Al4BNP4 (R3m)

This crystal was built from Ga4BNP4 (R3m; itself made from GaP by substitution) by replacing Ga by Al.

Our DFT code relaxed the cell in r2SCAN, with our DFT code's soft PAW datasets, plane waves to 500 eV, Gaussian smearing of 0.1 eV. A copy was also relaxed with the hybrid HSE06 (our DFT code), PBEsol (our DFT code) and the machine-learned potential PET-OMAD-S.

Computing times, on virtual CPUs of a shared AMD EPYC server
Method | k-points | One run
r2SCAN (our DFT code) | 10×10×10 | 2.2 min on 1 CPU
PBEsol (our DFT code) | 10×10×10 | 62 s on 1 CPU
TPSS (VASP) | 10×10×10 | not given
TM (VASP) | 10×10×10 | not given
HSE06 (our DFT code) | 10×10×10 | 41 s on 16 CPUs
HISS (our DFT code) | 10×10×10 | 45 s on 12 CPUs
PET-OMAD-S | n/a | under 1 s on 1 CPU
One run is the wall time to compute the 10-atom cell from scratch, at fixed geometry with those k-points, plus any analysis of its bands, orbitals and charges, which differs between methods.

The formation energy's elemental references include orthorhombic P.

The crystal is trigonal (R3m). Its primitive cell in extended XYZ format, in Å:
10
Lattice="-1.7912 3.1024 0 1.7912 3.1024 0 -1.7912 -1.0341 -14.9087" pbc="T T T"
B 0 2.068 -14.774
N -1.791 3.102 -11.291
P -1.791 3.102 -1.842
P 0 4.137 -5.138
P 0 2.068 -8.432
P -1.791 1.034 -14.162
Al 0 4.137 -2.794
Al 0 2.068 -6.088
Al -1.791 3.102 -9.401
Al -1.791 1.034 -11.802

B has 4 P at 1.98 to 2.16 Å.

At 0 K, r2SCAN finds no imaginary vibration at the zone centre.

Band gap (eV): r2SCAN gives 0.92, HSE06 gives 1.24, PBEsol gives 0.42
Formation energy (eV/atom): r2SCAN gives −0.548, HSE06 gives −0.513, PBEsol gives −0.429, PET-OMAD-S gives −0.437
Volume per atom (Å³): r2SCAN gives 16.57, HSE06 gives 16.48, PBEsol gives 16.44, PET-OMAD-S gives 16.42
Bulk modulus (GPa): PET-OMAD-S gives 103
Harmonic-mean electron mass (m_e): r2SCAN gives 0.272
Harmonic-mean hole mass (m_e): r2SCAN gives 0.42, HSE06 gives 0.41

In r2SCAN the gap is direct; the valence edge is mainly P p. The hybrid HISS in our DFT code disagrees on the band gap, giving 1.61 eV.